Relaxed structures: Au2Cu

Films of Au2Cu with (001) faces were cut to different thicknesses. Each has the bulk's composition, and bare surfaces. The in-plane lattice was held at the bulk's, and all atoms relaxed.

Au2Cu (I4/mmm), relaxed in r2SCAN:
{"group": "I4/mmm", "cell": {"a": 2.839, "c": 11.59}, "sites": [["Au", "4e", 0, 0, 0.3456], ["Cu", "2a", 0, 0, 0]]}

Au2Cu (I4/mmm), relaxed in PBEsol:
{"group": "I4/mmm", "cell": {"a": 2.82, "c": 11.439}, "sites": [["Au", "4e", 0, 0, 0.3446], ["Cu", "2a", 0, 0, 0]]}

The (001) surface of Au2Cu (I4/mmm), 5.5 Å film, relaxed in r2SCAN:
3
Lattice="2.8397 0 0 0 2.8397 0 0 0 16.4084" pbc="T T F"
Au 0 0 6.453
Cu 1.42 1.42 8.204
Au 0 0 9.955

The (001) surface of Au2Cu (I4/mmm), 5.5 Å film, relaxed in PBEsol:
3
Lattice="2.8192 0 0 0 2.8192 0 0 0 16.4084" pbc="T T F"
Au 0 0 6.462
Cu 1.41 1.41 8.204
Au 0 0 9.946

The (001) surface of Au2Cu (I4/mmm), 11.0 Å film, relaxed in r2SCAN:
6
Lattice="2.8397 0 0 0 2.8397 0 0 0 21.8953" pbc="T T F"
Au 0 0 6.287
Cu 1.42 1.42 8.037
Au 0 0 9.836
Au 1.42 1.42 12.059
Cu 0 0 13.858
Au 1.42 1.42 15.608

The (001) surface of Au2Cu (I4/mmm), 11.0 Å film, relaxed in PBEsol:
6
Lattice="2.8192 0 0 0 2.8192 0 0 0 21.8953" pbc="T T F"
Au 0 0 6.332
Cu 1.41 1.41 8.073
Au 0 0 9.861
Au 1.41 1.41 12.034
Cu 0 0 13.823
Au 1.41 1.41 15.563

The (001) surface of Au2Cu (I4/mmm), 16.5 Å film, relaxed in r2SCAN:
9
Lattice="2.8397 0 0 0 2.8397 0 0 0 27.3822" pbc="T T F"
Au 0 0 6.133
Cu 1.42 1.42 7.881
Au 0 0 9.68
Au 1.42 1.42 11.904
Cu 0 0 13.691
Au 1.42 1.42 15.478
Au 0 0 17.702
Cu 1.42 1.42 19.502
Au 0 0 21.25

The (001) surface of Au2Cu (I4/mmm), 16.5 Å film, relaxed in PBEsol:
9
Lattice="2.8192 0 0 0 2.8192 0 0 0 27.3822" pbc="T T F"
Au 0 0 6.223
Cu 1.41 1.41 7.959
Au 0 0 9.749
Au 1.41 1.41 11.916
Cu 0 0 13.691
Au 1.41 1.41 15.466
Au 0 0 17.634
Cu 1.41 1.41 19.423
Au 0 0 21.159

The (001) surface of Au2Cu (I4/mmm), 21.9 Å film, relaxed in r2SCAN:
12
Lattice="2.8397 0 0 0 2.8397 0 0 0 32.8691" pbc="T T F"
Au 0 0 6.006
Cu 1.42 1.42 7.749
Au 0 0 9.544
Au 1.42 1.42 11.758
Cu 0 0 13.544
Au 1.42 1.42 15.33
Au 0 0 17.539
Cu 1.42 1.42 19.325
Au 0 0 21.111
Au 1.42 1.42 23.325
Cu 0 0 25.12
Au 1.42 1.42 26.864

The (001) surface of Au2Cu (I4/mmm), 21.9 Å film, relaxed in PBEsol:
12
Lattice="2.8192 0 0 0 2.8192 0 0 0 32.8691" pbc="T T F"
Au 0 0 6.124
Cu 1.41 1.41 7.857
Au 0 0 9.642
Au 1.41 1.41 11.804
Cu 0 0 13.58
Au 1.41 1.41 15.355
Au 0 0 17.514
Cu 1.41 1.41 19.289
Au 0 0 21.065
Au 1.41 1.41 23.227
Cu 0 0 25.012
Au 1.41 1.41 26.745
